Relaxed structures: CaCo2Sn2

Films of CaCo2Sn2 with (101) faces were cut to different thicknesses. Each has the bulk's composition, and bare surfaces. Indices refer to the conventional cell of the ordered crystal (I4/mmm). The in-plane lattice was held at the bulk's, and all atoms relaxed.

The (101) surface of CaCo2Sn2 (I4/mmm), 3.9 Å film, spin-polarized, relaxed in r2SCAN (VASP):
5
Lattice="4.2101 0 0 -2.1051 5.9637 0 0 0 15.8794" pbc="T T F"
Sn 2.105 0.533 6.254
Co 0 1.489 7.31
Ca 2.105 4.494 7.94
Co 2.105 1.536 8.569
Sn 0 2.491 9.626

The (101) surface of CaCo2Sn2 (I4/mmm), 3.9 Å film, spin-polarized, relaxed in PBEsol (VASP):
5
Lattice="4.1685 0 0 -2.0843 5.9375 0 0 0 15.8794" pbc="T T F"
Sn 2.084 0.873 6.107
Co 0 1.392 7.412
Ca 2.084 4.474 7.94
Co 2.084 1.618 8.467
Sn 0 2.138 9.772

The (101) surface of CaCo2Sn2 (I4/mmm), 7.8 Å film, relaxed in r2SCAN (VASP):
10
Lattice="4.2101 0 0 -2.1051 5.9637 0 0 0 19.7826" pbc="T T F"
Sn 2.105 1.016 6.286
Co 0 1.248 7.391
Ca 2.105 4.404 7.765
Co 2.105 1.182 8.811
Sn 0 2.379 9.562
Sn 0 5.139 10.22
Co 0 0.373 10.971
Ca 2.105 3.115 12.018
Co 2.105 0.307 12.392
Sn 0 0.538 13.496

The (101) surface of CaCo2Sn2 (I4/mmm), 7.8 Å film, relaxed in PBEsol (VASP):
10
Lattice="4.1685 0 0 -2.0843 5.9375 0 0 0 19.7826" pbc="T T F"
Sn 2.084 0.995 6.268
Co 0 1.232 7.409
Ca 2.084 4.393 7.792
Co 2.084 1.165 8.788
Sn 0 2.37 9.571
Sn 0 5.115 10.211
Co 0 0.383 10.995
Ca 2.084 3.092 11.99
Co 2.084 0.316 12.373
Sn 0 0.553 13.515

The (101) surface of CaCo2Sn2 (I4/mmm), 11.7 Å film, relaxed in r2SCAN (VASP):
15
Lattice="4.2101 0 0 -2.1051 5.9637 0 0 0 23.6858" pbc="T T F"
Sn 2.105 0.972 6.207
Co 0 1.23 7.307
Ca 2.105 4.471 7.83
Co 2.105 1.144 8.757
Sn 0 2.382 9.455
Sn 0 5.177 10.347
Co 0 0.391 10.899
Ca 2.105 3.024 11.843
Co 0 5.657 12.787
Sn 0 0.872 13.339
Sn 0 3.666 14.231
Co 2.105 4.904 14.928
Ca 2.105 1.577 15.855
Co 0 4.818 16.379
Sn 2.105 5.077 17.479

The (101) surface of CaCo2Sn2 (I4/mmm), 11.7 Å film, relaxed in PBEsol (VASP):
15
Lattice="4.1685 0 0 -2.0843 5.9375 0 0 0 23.6858" pbc="T T F"
Sn 2.084 0.911 6.245
Co 0 1.176 7.385
Ca 2.084 4.418 7.876
Co 2.084 1.122 8.784
Sn 0 2.383 9.492
Sn 0 5.134 10.359
Co 0 0.385 10.903
Ca 2.084 3.011 11.843
Co 0 5.637 12.783
Sn 0 0.888 13.326
Sn 0 3.639 14.194
Co 2.084 4.9 14.902
Ca 2.084 1.604 15.81
Co 0 4.846 16.3
Sn 2.084 5.111 17.441
